Relaxed structures: Rh2CuAl3

Films of Rh2CuAl3 were cut with (110) or (101) faces. Each has the bulk's composition, and bare surfaces. Indices refer to the conventional cell of the ordered crystal (P4/mmm). On the cubic axes of the simpler crystal in which Cu and Rh aren't told apart, (110) is of the type {110} and (101) is of the type {310}. The in-plane lattice was held at the bulk's, and all atoms relaxed.

The (110) surface of Rh2CuAl3 (P4/mmm), 8.3 Å film, relaxed in r2SCAN:
24
Lattice="8.9927 0 0 0 4.185 0 0 0 19.2622" pbc="T T F"
Al 4.496 0 6.447
Al 1.497 0 6.451
Al 7.495 0 6.451
Cu 0 2.093 6.519
Rh 2.948 2.093 6.553
Rh 6.045 2.093 6.553
Al 4.496 2.093 8.538
Cu 0 0 8.638
Rh 2.985 0 8.62
Rh 6.007 0 8.62
Al 1.512 2.093 8.553
Al 7.481 2.093 8.553
Cu 0 2.093 10.624
Rh 2.985 2.093 10.642
Rh 6.007 2.093 10.642
Al 1.512 0 10.709
Al 4.496 0 10.724
Al 7.481 0 10.709
Cu 0 0 12.743
Rh 2.948 0 12.709
Rh 6.045 0 12.709
Al 1.497 2.093 12.811
Al 4.496 2.093 12.816
Al 7.495 2.093 12.811

The (110) surface of Rh2CuAl3 (P4/mmm), 8.3 Å film, relaxed in PBEsol:
24
Lattice="8.9852 0 0 0 4.1764 0 0 0 19.2622" pbc="T T F"
Al 1.508 0 6.44
Al 4.493 0 6.432
Al 7.478 0 6.44
Cu 0 2.088 6.523
Rh 2.951 2.088 6.567
Rh 6.034 2.088 6.567
Al 4.493 2.088 8.548
Cu 0 0 8.629
Rh 2.982 0 8.623
Rh 6.004 0 8.623
Al 1.509 2.088 8.56
Al 7.476 2.088 8.56
Cu 0 2.088 10.633
Rh 2.982 2.088 10.64
Rh 6.004 2.088 10.64
Al 1.509 0 10.702
Al 4.493 0 10.714
Al 7.476 0 10.702
Cu 0 0 12.739
Rh 2.951 0 12.695
Rh 6.034 0 12.695
Al 1.508 2.088 12.822
Al 4.493 2.088 12.83
Al 7.478 2.088 12.822

The (101) surface of Rh2CuAl3 (P4/mmm), 11.2 Å film, relaxed in r2SCAN:
24
Lattice="9.4671 0 0 0 2.9593 0 0 0 23.2927" pbc="T T F"
Al 0.856 1.48 6.543
Rh 5.766 0 6.665
Cu 8.499 0 7.349
Al 3.917 1.48 7.392
Rh 1.956 0 8.271
Al 6.702 1.48 8.387
Al 0.037 1.48 9.279
Rh 4.791 0 9.351
Al 2.885 1.48 10.216
Cu 7.631 0 10.275
Rh 0.997 0 11.159
Al 5.739 1.48 11.182
Rh 3.861 0 12.133
Al 8.587 1.48 12.111
Cu 6.695 0 13.017
Al 1.973 1.48 13.077
Rh 0.067 0 13.941
Al 4.822 1.48 14.013
Al 7.624 1.48 14.906
Rh 2.902 0 15.022
Cu 5.827 0 15.944
Al 0.941 1.48 15.901
Rh 8.56 0 16.627
Al 4.002 1.48 16.749

The (101) surface of Rh2CuAl3 (P4/mmm), 11.2 Å film, relaxed in PBEsol:
24
Lattice="9.458 0 0 0 2.9532 0 0 0 23.2927" pbc="T T F"
Al 0.861 1.477 6.545
Rh 5.774 0 6.683
Cu 8.479 0 7.333
Al 3.913 1.477 7.385
Rh 1.955 0 8.281
Al 6.7 1.477 8.4
Al 0.037 1.477 9.278
Rh 4.783 0 9.355
Al 2.883 1.477 10.219
Cu 7.628 0 10.285
Rh 0.996 0 11.158
Al 5.729 1.477 11.179
Rh 3.858 0 12.134
Al 8.583 1.477 12.113
Cu 6.684 0 13.008
Al 1.971 1.477 13.073
Rh 0.07 0 13.937
Al 4.817 1.477 14.015
Al 7.611 1.477 14.892
Rh 2.899 0 15.011
Al 0.941 1.477 15.908
Cu 5.833 0 15.959
Rh 8.537 0 16.61
Al 3.993 1.477 16.748
